Relaxed structures: Ba3Sr5Mg

Biaxial strain was applied to Ba3Sr5Mg in the (010) plane. Positive strain is tensile. Indices refer to the conventional cell of the ordered crystal (Imm2). On the tetragonal axes of the simpler crystal in which Sr and Ba aren't told apart, (010) is of the type {100}. The atoms and the rest of the lattice relaxed, so that the only stress is the imposed one.

Ba3Sr5Mg (Imm2), -0.75% biaxial strain in the (010) plane, relaxed in r2SCAN (VASP):
{"group": "Imm2", "cell": {"a": 5.021, "b": 13.897, "c": 13.758}, "sites": [["Ba", "2a", 0, 0, 0.3305], ["Ba", "4d", 0, 0.3285, 0.9992], ["Mg", "2a", 0, 0, 0.0037], ["Sr", "2a", 0, 0, 0.6684], ["Sr", "4d", 0, 0.3458, 0.655], ["Sr", "4d", 0, 0.3496, 0.3445]]}

Ba3Sr5Mg (Imm2), -0.75% biaxial strain in the (010) plane, relaxed in PBEsol (VASP):
{"group": "Imm2", "cell": {"a": 4.815, "b": 13.639, "c": 13.495}, "sites": [["Ba", "2a", 0, 0, 0.3313], ["Ba", "4d", 0, 0.3311, 0.999], ["Mg", "2a", 0, 0, 0.0037], ["Sr", "2a", 0, 0, 0.6671], ["Sr", "4d", 0, 0.3445, 0.6562], ["Sr", "4d", 0, 0.3479, 0.3437]]}

Ba3Sr5Mg (Imm2), +0.75% biaxial strain in the (010) plane, relaxed in r2SCAN (VASP):
{"group": "Imm2", "cell": {"a": 5.096, "b": 13.694, "c": 13.966}, "sites": [["Ba", "2a", 0, 0, 0.3313], ["Ba", "4d", 0, 0.3269, 0.9995], ["Mg", "2a", 0, 0, 0.0035], ["Sr", "2a", 0, 0, 0.668], ["Sr", "4d", 0, 0.3455, 0.6549], ["Sr", "4d", 0, 0.349, 0.3442]]}

Ba3Sr5Mg (Imm2), +0.75% biaxial strain in the (010) plane, relaxed in PBEsol (VASP):
{"group": "Imm2", "cell": {"a": 4.888, "b": 13.411, "c": 13.699}, "sites": [["Ba", "2a", 0, 0, 0.3327], ["Ba", "4d", 0, 0.3291, 0.9992], ["Mg", "2a", 0, 0, 0.0033], ["Sr", "2a", 0, 0, 0.6663], ["Sr", "4d", 0, 0.3444, 0.6564], ["Sr", "4d", 0, 0.3474, 0.3433]]}

Ba3Sr5Mg (Imm2), +1.5% biaxial strain in the (010) plane, relaxed in r2SCAN (VASP):
{"group": "Imm2", "cell": {"a": 5.134, "b": 13.604, "c": 14.07}, "sites": [["Ba", "2a", 0, 0, 0.3318], ["Ba", "4d", 0, 0.326, 0.9996], ["Mg", "2a", 0, 0, 0.0033], ["Sr", "2a", 0, 0, 0.6678], ["Sr", "4d", 0, 0.3453, 0.6549], ["Sr", "4d", 0, 0.3487, 0.3441]]}

Ba3Sr5Mg (Imm2), +1.5% biaxial strain in the (010) plane, relaxed in PBEsol (VASP):
{"group": "Imm2", "cell": {"a": 4.924, "b": 13.312, "c": 13.801}, "sites": [["Ba", "2a", 0, 0, 0.3332], ["Ba", "4d", 0, 0.3283, 0.9993], ["Mg", "2a", 0, 0, 0.0031], ["Sr", "2a", 0, 0, 0.666], ["Sr", "4d", 0, 0.3442, 0.6564], ["Sr", "4d", 0, 0.347, 0.3431]]}

Ba3Sr5Mg (Imm2), +1.5% biaxial strain in the (010) plane, other dimensions held, relaxed in r2SCAN (VASP):
{"group": "Imm2", "cell": {"a": 5.134, "b": 13.792, "c": 14.07}, "sites": [["Ba", "2a", 0, 0, 0.3312], ["Ba", "4d", 0, 0.3269, 0.9997], ["Mg", "2a", 0, 0, 0.0036], ["Sr", "2a", 0, 0, 0.6681], ["Sr", "4d", 0, 0.3458, 0.6546], ["Sr", "4d", 0, 0.3492, 0.3443]]}

Ba3Sr5Mg (Imm2), +1.5% biaxial strain in the (010) plane, other dimensions held, relaxed in PBEsol (VASP):
{"group": "Imm2", "cell": {"a": 4.924, "b": 13.521, "c": 13.801}, "sites": [["Ba", "2a", 0, 0, 0.3323], ["Ba", "4d", 0, 0.3293, 0.9993], ["Mg", "2a", 0, 0, 0.0034], ["Sr", "2a", 0, 0, 0.6666], ["Sr", "4d", 0, 0.3445, 0.6561], ["Sr", "4d", 0, 0.3475, 0.3434]]}
